Relaxed structures: BAs

Sheets with different numbers of (0001) layers were taken from layered BAs, stacked as in the bulk. Each sheet stands free in vacuum, and its atoms and in-plane lattice relaxed.

BAs (P63/mmc), relaxed in rVV10 (Quantum ESPRESSO):
{"group": "P6_3/mmc", "cell": {"a": 3.41, "c": 7.539}, "sites": [["As", "2d", "1/3", "2/3", 0.75], ["B", "2b", 0, 0, 0.25]]}

A sheet of BAs (P63/mmc), 1 layer, relaxed in rVV10 (Quantum ESPRESSO):
2
Lattice="3.4098 0 0 -1.7049 2.9529 0 0 0 13" pbc="T T F"
B 0 0 6.5
As 0 1.969 6.5

A sheet of BAs (P63/mmc), 1 layer, relaxed in LDA (CP2K):
2
Lattice="3.3358 0 0 -1.6679 2.8889 0 0 0 13" pbc="T T F"
B 0 0 6.5
As 0 1.926 6.5

A sheet of BAs (P63/mmc), 2 layers, relaxed in rev-vdW-DF2 (VASP):
4
Lattice="3.3884 0 0 -1.6942 2.9345 0 0 0 16.6619" pbc="T T F"
B 0 0 6.477
As 0 1.956 6.474
B 0 0 10.185
As 1.694 0.978 10.188

A sheet of BAs (P63/mmc), 2 layers, relaxed in rVV10 (Quantum ESPRESSO):
4
Lattice="3.4102 0 0 -1.7051 2.9533 0 0 0 16.6619" pbc="T T F"
B 0 0 6.409
As 0 1.969 6.415
As 1.705 0.984 10.247
B 0 0 10.253

A sheet of BAs (P63/mmc), 2 layers, relaxed in LDA (CP2K):
4
Lattice="3.3365 0 0 -1.6683 2.8895 0 0 0 16.6619" pbc="T T F"
B 0 0 6.484
As 0 1.926 6.497
B 0 0 10.178
As 1.668 0.963 10.165

A sheet of BAs (P63/mmc), 3 layers, relaxed in rev-vdW-DF2 (VASP):
6
Lattice="3.3884 0 0 -1.6942 2.9344 0 0 0 20.3237" pbc="T T F"
B 0 0 6.463
As 0 1.956 6.467
B 0 0 10.162
As 1.694 0.978 10.162
B 0 0 13.861
As 0 1.956 13.856

A sheet of BAs (P63/mmc), 3 layers, relaxed in rVV10 (Quantum ESPRESSO):
6
Lattice="3.4103 0 0 -1.7051 2.9534 0 0 0 20.3237" pbc="T T F"
B 0 0 6.334
As 0 1.969 6.345
B 0 0 10.162
As 1.705 0.984 10.162
B 0 0 13.99
As 0 1.969 13.978

A sheet of BAs (P63/mmc), 3 layers, relaxed in LDA (CP2K):
6
Lattice="3.3367 0 0 -1.6683 2.8897 0 0 0 20.3237" pbc="T T F"
B 0 0 6.502
As 0 1.926 6.515
B 0 0 10.162
As 1.668 0.963 10.162
B 0 0 13.822
As 0 1.926 13.809
